Relaxed structures: NbO

In NbO, every O atom was replaced by C or Se. Each began in the structure of NbO, and the atoms and the lattice relaxed within its symmetry.

NbO (Pm-3m), relaxed in MS2 (VASP):
{"group": "Pm-3m", "cell": {"a": 4.241}, "sites": [["Nb", "3c", 0, 0.5, 0.5], ["O", "3d", 0, 0, 0.5]]}

NbC (Pm-3m), relaxed in r2SCAN (VASP):
{"group": "Pm-3m", "cell": {"a": 4.371}, "sites": [["C", "3d", 0, 0, 0.5], ["Nb", "3c", 0, 0.5, 0.5]]}

NbC (Pm-3m), relaxed in PBEsol (Quantum ESPRESSO):
{"group": "Pm-3m", "cell": {"a": 4.335}, "sites": [["C", "3d", 0, 0, 0.5], ["Nb", "3c", 0, 0.5, 0.5]]}

NbC (Pm-3m), relaxed in LDA (GPAW):
{"group": "Pm-3m", "cell": {"a": 4.303}, "sites": [["C", "3d", 0, 0, 0.5], ["Nb", "3c", 0, 0.5, 0.5]]}

NbC (Pm-3m), relaxed in MS2 (VASP):
{"group": "Pm-3m", "cell": {"a": 4.385}, "sites": [["C", "3d", 0, 0, 0.5], ["Nb", "3c", 0, 0.5, 0.5]]}

NbSe (Pm-3m), unstable to distortion according to a learned potential, relaxed in r2SCAN (VASP):
{"group": "Pm-3m", "cell": {"a": 5.036}, "sites": [["Nb", "3c", 0, 0.5, 0.5], ["Se", "3d", 0, 0, 0.5]]}

NbSe (Pm-3m), unstable to distortion according to a learned potential, relaxed in PBEsol (Quantum ESPRESSO):
{"group": "Pm-3m", "cell": {"a": 4.989}, "sites": [["Nb", "3c", 0, 0.5, 0.5], ["Se", "3d", 0, 0, 0.5]]}

NbSe (Pm-3m), unstable to distortion according to a learned potential, relaxed in LDA (GPAW):
{"group": "Pm-3m", "cell": {"a": 4.953}, "sites": [["Nb", "3c", 0, 0.5, 0.5], ["Se", "3d", 0, 0, 0.5]]}

NbSe (Pm-3m), unstable to distortion according to a learned potential, relaxed in MS2 (VASP):
{"group": "Pm-3m", "cell": {"a": 5.028}, "sites": [["Nb", "3c", 0, 0.5, 0.5], ["Se", "3d", 0, 0, 0.5]]}

NbC (Pm-3m), held on the lattice of NbO, relaxed in r2SCAN (VASP):
{"group": "Pm-3m", "cell": {"a": 4.217}, "sites": [["C", "3d", 0, 0, 0.5], ["Nb", "3c", 0, 0.5, 0.5]]}

NbC (Pm-3m), held on the lattice of NbO, relaxed in PBEsol (Quantum ESPRESSO):
{"group": "Pm-3m", "cell": {"a": 4.191}, "sites": [["C", "3d", 0, 0, 0.5], ["Nb", "3c", 0, 0.5, 0.5]]}

NbC (Pm-3m), held on the lattice of NbO, relaxed in LDA (GPAW):
{"group": "Pm-3m", "cell": {"a": 4.148}, "sites": [["C", "3d", 0, 0, 0.5], ["Nb", "3c", 0, 0.5, 0.5]]}

NbC (Pm-3m), held on the lattice of NbO, relaxed in MS2 (VASP):
{"group": "Pm-3m", "cell": {"a": 4.241}, "sites": [["C", "3d", 0, 0, 0.5], ["Nb", "3c", 0, 0.5, 0.5]]}
